Relaxed structures: Na4MnSiF12

In Na4MnSiF12, every Mn atom was replaced by Ti or V. Each began in the structure of Na4MnSiF12, and the atoms and the lattice relaxed within its symmetry.

Na4TiSiF12 (R-3m), held on the lattice of Na4MnSiF12, relaxed in PBEsol (GPAW):
{"group": "R-3m", "cell": {"a": 5.368, "c": 26.31}, "sites": [["F", "18h", 0.0083, 0.5041, 0.6254], ["F", "18h", 0.033, 0.5165, 0.1293], ["Na", "6c", 0, 0, 0.1272], ["Na", "6c", 0, 0, 0.3786], ["Si", "3b", 0, 0, 0.5], ["Ti", "3a", 0, 0, 0]]}
